Zn6Se2Te3S (P1)

This crystal was built from Zn3SeTe2 (Cc) by replacing 25% of the Te by S in an ordered pattern.

We optimised the atoms and lattice with plane-wave PBEsol in our DFT code. We then ran the hybrid HSE06 (our DFT code) on the result. For comparison we relaxed it with the machine-learned potential SevenNet-0+D3(BJ).

Computing times, on virtual CPUs of a shared AMD EPYC server
Method | k-points | One run
PBEsol (our DFT code) | 5×5×4 | 2.4 min on 1 CPU
mTASK (VASP) | 5×5×4 | not given
r2SCAN (our DFT code) | 5×5×4 | 2.2 min on 1 CPU
HSE06 (our DFT code) | 3×3×2 | 82 s on 2 CPUs
DSH (our DFT code) | 3×3×2 | 92 s on 2 CPUs
SevenNet-0+D3(BJ) | n/a | under 1 s on 1 CPU
One run is the wall time to compute the 12-atom cell from scratch, at fixed geometry with those k-points, plus any analysis of its bands, orbitals and charges, which differs between methods. One run of DSH (our DFT code) leaves out the run for its permittivity.

Spin-orbit coupling is left out of the properties listed below, though the crystal holds Te. The formation energy's elemental references include the S8 molecule.

The crystal is triclinic (P1). Its primitive cell in POSCAR format:
Zn6Se2Te3S
1.0
3.5486 -6.16 0.0042
3.5511 6.1614 0.003
-2.3519 -0.0011 6.7004
Zn Se S Te
6 2 1 3
Direct
0.9526 0.1034 0.0116
0.0745 0.9241 0.4996
0.764 0.2437 0.5207
0.2512 0.7402 0.0257
0.5852 0.4493 0.0261
0.4331 0.5999 0.4881
0.9671 0.8033 0.135
0.8033 0.9628 0.64
0.3002 0.4692 0.1368
0.4665 0.3054 0.6372
0.138 0.6363 0.6371
0.6372 0.1355 0.1355

Property | Method and value
Band gap (eV) | PBEsol gives 0.95, HSE06 gives 2.06
Formation energy (eV/atom) | PBEsol gives −0.534, SevenNet-0+D3(BJ) gives −0.541
Volume per atom (Å³) | PBEsol gives 24.43, SevenNet-0+D3(BJ) gives 24.81
Bulk modulus (GPa) | PBEsol gives 58, SevenNet-0+D3(BJ) gives 59

In PBEsol the gap is direct. r2SCAN in our DFT code disagrees on the formation energy, giving −0.700 eV/atom.

At 0 K, PBEsol finds no imaginary vibration at the zone centre. Its PBEsol energy of mixing from Zn3SeTe2 and Zn3SeS2 in the Cc structure is +18 meV/atom.